Computed properties of TaPd5 (F-43m)

TaPd5 was modelled from ZrPd5 (F-43m; itself made from ZrCu5 by substitution) by replacing Zr by Hf, then replacing Hf by Ta.

PBE: plane-wave DFT (GPAW), gave the structure
MACE-MPA-0: machine-learned potential, relaxed for itself
PBEsol: plane-wave DFT (VASP), relaxed for itself

Computing times, on virtual CPUs of a shared server
Method | k-points | One run
PBE (GPAW) | 10×10×10 | 2.3 min on 2 CPUs
PBEsol (VASP) | 10×10×10 | not given
r2SCAN (VASP) | 10×10×10 | not given
MACE-MPA-0 | n/a | under 1 s on 1 CPU
One run is the wall time to compute the 6-atom cell from scratch, at fixed geometry with those k-points, plus any analysis of its bands, orbitals and charges, which differs between methods.

A machine-learned potential finds that this structure, once disturbed, distorts and gains at least 276 meV per atom. The density of states is a broadened average over interpolated bands, and can be 20% or more from the value at the Fermi level itself.

The crystal is cubic (F-43m). Its primitive cell in extended XYZ format, in Å:
6
Lattice="0 3.6355 3.6355 3.6355 0 3.6355 3.6355 3.6355 0" pbc="T T T"
Ta 0 0 0
Pd 5.453 5.453 5.453
Pd 4.544 4.544 2.727
Pd 4.544 2.727 4.544
Pd 2.727 2.727 2.727
Pd 2.727 4.544 4.544

At 0 K, MACE-MPA-0 finds it unstable, with imaginary vibration at the zone centre (down to 74i cm⁻¹).

Property | Method and value
Formation energy (eV/atom) | PBE gives −0.093, MACE-MPA-0 gives −0.070, PBEsol gives −0.110
Volume per atom (Å³) | PBE gives 16.02, MACE-MPA-0 gives 16.30, PBEsol gives 15.30
Bulk modulus (GPa) | MACE-MPA-0 gives 193
Density of states at E_F (states/eV per atom) | PBE gives 0.52, PBEsol gives 0.48

It has no band gap in PBE, and the states at the Fermi level are mainly Pd d.